Relaxed structures: Ti2NbCN2

The amount of P in Ti2NbCN2 was varied, by putting it in place of one N atom (site 2 of 2) in cells of 30 and 12 atoms. In each cell the atoms and the lattice relaxed.

P substituting for N (site 2 of 2) in Ti2NbCN2 (Imm2), 10% P, relaxed in r2SCAN (VASP):
30
Lattice="4.6466 2.186 -4.673 4.6466 2.186 4.673 6.1996 -4.3807 0" pbc="T T T"
N 7.722 0.009 -4.608
Ti 4.733 2.149 -4.519
C 9.297 -2.194 -3.148
Ti 6.197 -0.003 -3.134
Ti 9.307 -0.003 -3.131
C 6.225 2.178 -3.135
Nb 7.753 -2.192 -1.614
Nb 10.841 -2.196 -1.614
N 7.753 -0.083 -1.555
N 10.822 -0.004 -1.562
N 4.641 0.076 -1.555
Nb 7.753 2.011 -1.628
N 6.181 -2.181 0.035
N 9.297 -2.194 0.03
N 6.214 2.174 0.035
Ti 3.1 -0.017 0.08
Ti 6.197 -0.003 0.076
Ti 9.294 0.01 0.08
N 9.319 2.17 0.065
Ti 12.308 0.03 0.154
Ti 7.665 -2.169 1.445
Ti 4.729 2.162 1.445
C 4.657 -0.02 1.502
C 7.737 0.013 1.502
C 10.816 0.002 1.538
Ti 7.734 2.182 1.541
Nb 6.197 -0.003 3.037
Nb 9.288 0.168 3.045
P 9.297 -2.194 3.138
N 6.219 2.183 3.111

P substituting for N (site 2 of 2) in Ti2NbCN2 (Imm2), 10% P, relaxed in PBEsol (VASP):
30
Lattice="4.6087 2.1717 -4.6254 4.6087 2.1717 4.6254 6.1489 -4.3518 0" pbc="T T T"
N 7.66 0.007 -4.562
Ti 4.701 2.139 -4.488
C 9.221 -2.179 -3.119
Ti 6.147 -0.003 -3.1
Ti 9.23 -0.007 -3.103
C 6.178 2.165 -3.1
Nb 7.686 -2.181 -1.58
Nb 10.756 -2.178 -1.58
Nb 7.694 1.994 -1.584
N 7.691 -0.085 -1.543
N 10.737 -0.003 -1.545
N 4.602 0.079 -1.543
N 6.122 -2.171 0.029
N 9.221 -2.179 0.035
N 6.171 2.164 0.029
Ti 3.076 -0.01 0.061
Ti 6.147 -0.003 0.051
Ti 9.217 0.003 0.061
Ti 12.201 0.026 0.137
N 9.241 2.158 0.064
Ti 7.592 -2.156 1.43
Ti 4.701 2.149 1.43
C 4.62 -0.019 1.489
C 7.673 0.013 1.489
C 10.724 0 1.526
Ti 7.672 2.172 1.522
Nb 6.147 -0.003 3.028
Nb 9.208 0.171 3.041
P 9.221 -2.179 3.097
N 6.164 2.167 3.08

P substituting for N (site 2 of 2) in Ti2NbCN2 (Imm2), 10% P, relaxed in optB88-vdW (CP2K):
30
Lattice="4.6624 2.1977 -4.6877 4.6624 2.1977 4.6877 6.2204 -4.4036 0" pbc="T T T"
N 7.75 0.006 -4.614
Ti 4.752 2.159 -4.539
C 9.328 -2.205 -3.166
Ti 6.218 -0.003 -3.146
Ti 9.339 -0.005 -3.146
C 6.249 2.19 -3.15
Nb 7.777 -2.205 -1.608
Nb 10.879 -2.205 -1.608
N 7.781 -0.086 -1.562
N 10.861 -0.004 -1.567
N 4.655 0.08 -1.562
Nb 7.78 2.017 -1.617
N 6.196 -2.196 0.041
N 9.328 -2.205 0.043
N 6.24 2.189 0.041
Ti 3.113 -0.017 0.072
Ti 6.218 -0.003 0.063
Ti 9.323 0.01 0.072
Ti 12.347 0.032 0.149
N 9.349 2.185 0.074
Ti 7.687 -2.181 1.443
Ti 4.749 2.174 1.443
C 4.673 -0.019 1.501
C 7.763 0.013 1.501
C 10.85 0.001 1.538
Ti 7.759 2.197 1.542
P 9.328 -2.205 3.141
Nb 6.218 -0.003 3.057
Nb 9.318 0.175 3.071
N 6.237 2.195 3.12

P substituting for N (site 2 of 2) in Ti2NbCN2 (Imm2), 25% P, relaxed in r2SCAN (VASP):
12
Lattice="3.1527 4.4982 0 3.1383 -4.488 0 1.5763 2.2491 -4.7654" pbc="T T T"
N 4.718 0.008 -4.697
N 4.725 4.501 -4.747
Ti 4.781 -2.106 -4.581
Ti 4.656 2.121 -4.581
Ti 3.038 -0.006 -3.311
Ti 3.26 4.509 -3.311
C 3.149 2.252 -3.192
C 6.295 2.257 -3.204
Nb 1.617 2.058 -1.68
Nb 4.681 2.445 -1.68
N 1.573 0.003 -1.575
P 4.718 0.008 -1.564

P substituting for N (site 2 of 2) in Ti2NbCN2 (Imm2), 25% P, relaxed in PBEsol (VASP):
12
Lattice="3.1262 4.4683 0 3.1093 -4.4563 0 1.5631 2.2341 -4.7125" pbc="T T T"
N 4.685 4.471 -4.712
N 4.677 0.009 -4.646
Ti 4.604 2.134 -4.547
Ti 1.64 2.34 -4.547
Ti 3.011 -0.009 -3.277
Ti 3.233 4.483 -3.277
C 6.24 2.243 -3.173
C 3.122 2.237 -3.143
N 1.559 0.003 -1.561
P 4.677 0.009 -1.557
Nb 1.591 2.049 -1.63
Nb 4.652 2.425 -1.63

P substituting for N (site 2 of 2) in Ti2NbCN2 (Imm2), 25% P, relaxed in optB88-vdW (CP2K):
12
Lattice="3.1644 4.5276 0 3.1467 -4.515 0 1.5822 2.2638 -4.7784" pbc="T T T"
N 4.742 4.531 -4.762
N 4.733 0.009 -4.701
Ti 4.797 -2.112 -4.598
Ti 4.67 2.131 -4.598
Ti 3.043 -0.011 -3.326
Ti 3.277 4.545 -3.326
C 3.16 2.267 -3.201
C 6.316 2.273 -3.221
Nb 1.617 2.071 -1.669
Nb 4.703 2.463 -1.669
N 1.578 0.003 -1.581
P 4.733 0.009 -1.574
